Relaxed structures: In4NP3

In In4NP3, every P atom was replaced by As or Sb. Each began in the structure of In4NP3, and the atoms and the lattice relaxed within its symmetry.

In4NP3 (Pmm2), relaxed in HSE03+SOC (our DFT code):
{"group": "Pmm2", "cell": {"a": 4.005, "b": 8.081, "c": 5.629}, "sites": [["In", "1a", 0, 0, 0.9434], ["In", "1b", 0, 0.5, 0.0216], ["In", "2h", 0.5, 0.2215, 0.5215], ["N", "1c", 0.5, 0, 0.7467], ["P", "1d", 0.5, 0.5, 0.7487], ["P", "2g", 0, 0.2324, 0.2483]]}

In4NP3 (Pmm2), relaxed in optB88-vdW (SIESTA):
{"group": "Pmm2", "cell": {"a": 4.076, "b": 8.213, "c": 5.717}, "sites": [["In", "1a", 0, 0, 0.9453], ["In", "1b", 0, 0.5, 0.0205], ["In", "2h", 0.5, 0.2219, 0.5205], ["N", "1c", 0.5, 0, 0.7478], ["P", "1d", 0.5, 0.5, 0.7484], ["P", "2g", 0, 0.2331, 0.2485]]}

In4NAs3 (Pmm2), relaxed in HSE06 (our DFT code):
{"group": "Pmm2", "cell": {"a": 4.107, "b": 8.314, "c": 5.757}, "sites": [["As", "1d", 0.5, 0.5, 0.7469], ["As", "2g", 0, 0.2294, 0.2478], ["In", "1a", 0, 0, 0.9335], ["In", "1b", 0, 0.5, 0.0253], ["In", "2h", 0.5, 0.2152, 0.5262], ["N", "1c", 0.5, 0, 0.7462]]}

In4NAs3 (Pmm2), relaxed in HSE03+SOC (our DFT code):
{"group": "Pmm2", "cell": {"a": 4.111, "b": 8.323, "c": 5.765}, "sites": [["As", "1d", 0.5, 0.5, 0.7469], ["As", "2g", 0, 0.2294, 0.2478], ["In", "1a", 0, 0, 0.9333], ["In", "1b", 0, 0.5, 0.0254], ["In", "2h", 0.5, 0.215, 0.5263], ["N", "1c", 0.5, 0, 0.7462]]}

In4NAs3 (Pmm2), relaxed in optB88-vdW (SIESTA):
{"group": "Pmm2", "cell": {"a": 4.18, "b": 8.462, "c": 5.854}, "sites": [["As", "1d", 0.5, 0.5, 0.746], ["As", "2g", 0, 0.2302, 0.2479], ["In", "1a", 0, 0, 0.9358], ["In", "1b", 0, 0.5, 0.024], ["In", "2h", 0.5, 0.2156, 0.5254], ["N", "1c", 0.5, 0, 0.7475]]}

In4NSb3 (Pmm2), relaxed in r2SCAN+SOC (our DFT code):
{"group": "Pmm2", "cell": {"a": 4.334, "b": 8.854, "c": 6.058}, "sites": [["In", "1a", 0, 0, 0.9102], ["In", "1b", 0, 0.5, 0.0349], ["In", "2h", 0.5, 0.2021, 0.5375], ["N", "1c", 0.5, 0, 0.7458], ["Sb", "1d", 0.5, 0.5, 0.7431], ["Sb", "2g", 0, 0.2236, 0.2456]]}

In4NSb3 (Pmm2), relaxed in HSE06 (our DFT code):
{"group": "Pmm2", "cell": {"a": 4.329, "b": 8.834, "c": 6.049}, "sites": [["In", "1a", 0, 0, 0.9128], ["In", "1b", 0, 0.5, 0.0332], ["In", "2h", 0.5, 0.2018, 0.537], ["N", "1c", 0.5, 0, 0.7453], ["Sb", "1d", 0.5, 0.5, 0.7425], ["Sb", "2g", 0, 0.2242, 0.2461]]}

In4NSb3 (Pmm2), relaxed in HSE03+SOC (our DFT code):
{"group": "Pmm2", "cell": {"a": 4.332, "b": 8.843, "c": 6.065}, "sites": [["In", "1a", 0, 0, 0.9111], ["In", "1b", 0, 0.5, 0.0342], ["In", "2h", 0.5, 0.2018, 0.5373], ["N", "1c", 0.5, 0, 0.7451], ["Sb", "1d", 0.5, 0.5, 0.7431], ["Sb", "2g", 0, 0.2237, 0.246]]}

In4NSb3 (Pmm2), relaxed in optB88-vdW (SIESTA):
{"group": "Pmm2", "cell": {"a": 4.39, "b": 8.995, "c": 6.175}, "sites": [["In", "1a", 0, 0, 0.9133], ["In", "1b", 0, 0.5, 0.034], ["In", "2h", 0.5, 0.2021, 0.5365], ["N", "1c", 0.5, 0, 0.7474], ["Sb", "1d", 0.5, 0.5, 0.7413], ["Sb", "2g", 0, 0.2241, 0.2455]]}

In4NAs3 (Pmm2), held on the lattice of In4NP3, relaxed in HSE06 (our DFT code):
{"group": "Pmm2", "cell": {"a": 4.002, "b": 8.078, "c": 5.62}, "sites": [["As", "1d", 0.5, 0.5, 0.7472], ["As", "2g", 0, 0.2267, 0.247], ["In", "1a", 0, 0, 0.9273], ["In", "1b", 0, 0.5, 0.0299], ["In", "2h", 0.5, 0.2171, 0.5265], ["N", "1c", 0.5, 0, 0.7486]]}

In4NAs3 (Pmm2), held on the lattice of In4NP3, relaxed in HSE03+SOC (our DFT code):
{"group": "Pmm2", "cell": {"a": 4.004, "b": 8.086, "c": 5.628}, "sites": [["As", "1d", 0.5, 0.5, 0.7472], ["As", "2g", 0, 0.2267, 0.247], ["In", "1a", 0, 0, 0.9272], ["In", "1b", 0, 0.5, 0.03], ["In", "2h", 0.5, 0.217, 0.5266], ["N", "1c", 0.5, 0, 0.7486]]}

In4NAs3 (Pmm2), held on the lattice of In4NP3, relaxed in optB88-vdW (SIESTA):
{"group": "Pmm2", "cell": {"a": 4.075, "b": 8.22, "c": 5.715}, "sites": [["As", "1d", 0.5, 0.5, 0.746], ["As", "2g", 0, 0.2279, 0.2474], ["In", "1a", 0, 0, 0.9307], ["In", "1b", 0, 0.5, 0.0275], ["In", "2h", 0.5, 0.2171, 0.5255], ["N", "1c", 0.5, 0, 0.75]]}
